Relaxed structures: Ta3Nb4N7

The Nb and Ta atoms of Ta3Nb4N7 were arranged in different patterns on the sites that they share. All patterns used one cell of 14 atoms with 7 of these sites, and the atoms and the lattice relaxed.

Ta3Nb4N7 (I4/mmm), I4/mmm order with 38% unlike pairs, relaxed in PBE (VASP):
{"group": "I4/mmm", "cell": {"a": 3.108, "c": 31.371}, "sites": [["N", "2a", 0, 0, 0], ["N", "4e", 0, 0, 0.1467], ["N", "4e", 0, 0, 0.2903], ["N", "4e", 0, 0, 0.4326], ["Nb", "4e", 0, 0, 0.0748], ["Nb", "4e", 0, 0, 0.3625], ["Ta", "2b", 0, 0, 0.5], ["Ta", "4e", 0, 0, 0.2179]]}

Ta3Nb4N7 (I4/mmm), I4/mmm order with 19% unlike pairs, relaxed in PBE (VASP):
{"group": "I4/mmm", "cell": {"a": 3.109, "c": 31.33}, "sites": [["N", "2b", 0, 0, 0.5], ["N", "4e", 0, 0, 0.0727], ["N", "4e", 0, 0, 0.2183], ["N", "4e", 0, 0, 0.3621], ["Nb", "4e", 0, 0, 0.1473], ["Nb", "4e", 0, 0, 0.29], ["Ta", "2a", 0, 0, 0], ["Ta", "4e", 0, 0, 0.431]]}
